Computed properties of HfWVC2 (R3m)

This crystal was derived from HfTaVC2 (R3m; itself made from Ta2VC2 by substitution) by replacing Ta by W.

We optimised the atoms and lattice with plane-wave PBEsol in VASP, keeping the symmetry. For comparison we relaxed it with the machine-learned potential PET-OMat-S.

Computing times, on virtual CPUs of a shared server
Method | k-points | One run
PBEsol (VASP) | 13×13×13 | 4.1 min on 1 CPU
SCAN (VASP) | 13×13×13 | 6 min on 2 CPUs
PET-OMat-S | n/a | under 1 s on 1 CPU
One run is the wall time to compute the 5-atom cell from scratch, at fixed geometry with those k-points, plus any analysis of its bands, orbitals and charges, which differs between methods.

The formation energy's elemental references include diamond-cubic C. The plasma energy is the unscreened one, from the bands' slopes on the Fermi surface, which was sampled on a fine grid of its own, and not on the k-mesh. It is not the plasmon's energy, which is shifted by transitions between bands. Among metals that have been measured, Drude fits to optical data mostly come within 10% of such values for simple and noble metals. They are up to about 40% lower for transition metals and their compounds, and lower still for strongly correlated ones. The mean over directions is a root mean square. Spin-orbit coupling can matter with Hf and W: in tests on metals with 5d elements, it lowered the plasma energy by 5% typically and 17% at most. The product ρλ of resistivity and mean free path follows from the Fermi surface alone, which was sampled on a fine grid of its own, and not on the k-mesh. It assumes one mean free path λ for all electrons, and gives neither ρ nor λ by itself. The smaller it is, the less resistivity a thin film's or wire's surfaces add. As a guide to real films it is rough: among metals that have been measured, fits to resistivity against thickness match it for some, and are larger for most, at times tenfold. The mean over directions is a harmonic one. Spin-orbit coupling can matter with Hf and W: in tests on W and Pt, it raised ρλ by 10 to 25%.

The crystal is trigonal (R3m). Its primitive cell in extended XYZ format, in Å:
5
Lattice="-3.079 0 0 1.5395 -2.6665 0 1.5395 0.8888 7.1888" pbc="T T T"
C 1.54 -0.889 6.064
C -1.54 -0.889 1.217
V 0 0 0.029
Hf 0 0 4.771
W 0 -1.778 2.297

At 0 K, PET-OMat-S finds no imaginary vibration in a supercell of 80 atoms.

Method | Formation energy (eV/atom) | Volume per atom (Å³) | Drude plasma energy (mean over directions), in eV | Resistivity times mean free path, ρλ (mean over directions), in 10⁻¹⁶ Ω m²
PBEsol | −0.479 | 11.80 | 4.19 | 15.4
PET-OMat-S | −0.451 | 12.12 | n/a | n/a

It has no band gap in PBEsol, and the states at the Fermi level are mainly V d and W d.